Relaxed structures: Mo3P

Biaxial strain was applied to Mo3P in the (001) plane. Positive strain is tensile. The atoms and the rest of the lattice relaxed, so that the only stress is the imposed one.

Mo3P (I-42m), relaxed in PBE (VASP):
{"group": "I-42m", "cell": {"a": 9.833, "c": 4.844}, "sites": [["Mo", "8f", 0, 0.3549, 0], ["Mo", "8i", 0.0926, 0.0926, 0.7674], ["Mo", "8i", 0.2009, 0.2009, 0.2685], ["P", "8g", 0, 0.2917, 0.5]]}

Mo3P (I-42m), -0.5% biaxial strain in the (001) plane, relaxed in PBE (VASP):
{"group": "I-42m", "cell": {"a": 9.784, "c": 4.865}, "sites": [["Mo", "8f", 0, 0.3548, 0], ["Mo", "8i", 0.0926, 0.0926, 0.7678], ["Mo", "8i", 0.2011, 0.2011, 0.2689], ["P", "8g", 0, 0.2917, 0.5]]}

Mo3P (I-42m), +0.5% biaxial strain in the (001) plane, relaxed in PBE (VASP):
{"group": "I-42m", "cell": {"a": 9.883, "c": 4.823}, "sites": [["Mo", "8f", 0, 0.355, 0], ["Mo", "8i", 0.0926, 0.0926, 0.7671], ["Mo", "8i", 0.2007, 0.2007, 0.2679], ["P", "8g", 0, 0.2916, 0.5]]}

Mo3P (I-42m), +1% biaxial strain in the (001) plane, relaxed in PBE (VASP):
{"group": "I-42m", "cell": {"a": 9.932, "c": 4.802}, "sites": [["Mo", "8f", 0, 0.3551, 0], ["Mo", "8i", 0.0927, 0.0927, 0.7668], ["Mo", "8i", 0.2005, 0.2005, 0.2673], ["P", "8g", 0, 0.2915, 0.5]]}

Mo3P (I-42m), +1% biaxial strain in the (001) plane, other dimensions held, relaxed in PBE (VASP):
{"group": "I-42m", "cell": {"a": 9.932, "c": 4.844}, "sites": [["Mo", "8f", 0, 0.3549, 0], ["Mo", "8i", 0.0926, 0.0926, 0.7672], ["Mo", "8i", 0.2004, 0.2004, 0.2688], ["P", "8g", 0, 0.2916, 0.5]]}
